Tetragonal Li2KAgF4 from first principles

Li2KAgF4 was modelled from LiAgF2 (I-42d) by replacing 50% of the Ag by K in an ordered pattern.

The geometry is from PBE (VASP, 520 eV cutoff) under symmetry constraints. Single-point runs followed with G0W0@PBE (VASP) and r2SCAN (VASP). Values from the machine-learned potential PET-MAD-S 1.6 follow a separate relaxation.

Computing times, on virtual CPUs of a shared server
Method | k-points | One run
PBE (VASP) | 6×6×6 | not given
r2SCAN (VASP) | 6×6×6 | not given
PBE0@PBE (GPAW) | 4×4×4 | 4 min on 2 CPUs
G0W0@PBE (VASP) | 3×3×3 | not given
PET-MAD-S 1.6 | n/a | under 1 s on 1 CPU
One run is the wall time to compute the 8-atom cell from scratch, at fixed geometry with those k-points, plus any analysis of its bands, orbitals and charges, which differs between methods.

The G0W0@PBE gap is rough, as its k-mesh is coarse.

The crystal is tetragonal, I-4 (No. 82), with a = 5.541 Å, c = 7.391 Å. Its sites are Li 2a (0, 0, 0), 2c (0, 1/2, 1/4); F 8g (0.272, 0.337, 0.355); K 2b (0, 0, 1/2); Ag 2d (1/2, 0, 1/4). K has 4 F at 2.63 Å; Li has 4 F at 1.89 to 1.92 Å; Ag has 4 F at 2.38 Å.

Property | Method and value
Band gap (eV) | PBE gives 2.64, G0W0@PBE gives 5.77, r2SCAN gives 3.08
Formation energy (eV/atom) | PBE gives −2.366, PET-MAD-S 1.6 gives −2.563
Volume per atom (Å³) | PBE gives 14.18, PET-MAD-S 1.6 gives 13.18
Mean static permittivity | PBE gives 8.8
Bulk modulus (GPa) | PBE gives 36, PET-MAD-S 1.6 gives 45
Harmonic-mean electron mass (m_e) | PBE gives 0.674, r2SCAN gives 0.673
Mean electronic permittivity | PBE gives 2.31
Shear modulus (GPa) | PBE gives 12, PET-MAD-S 1.6 gives 16
Debye temperature from elasticity (K) | PBE gives 258, PET-MAD-S 1.6 gives 289

In PBE the gap is indirect; the valence edge is mainly Ag d and F p.

At 0 K, PBE finds no imaginary vibration at the zone centre.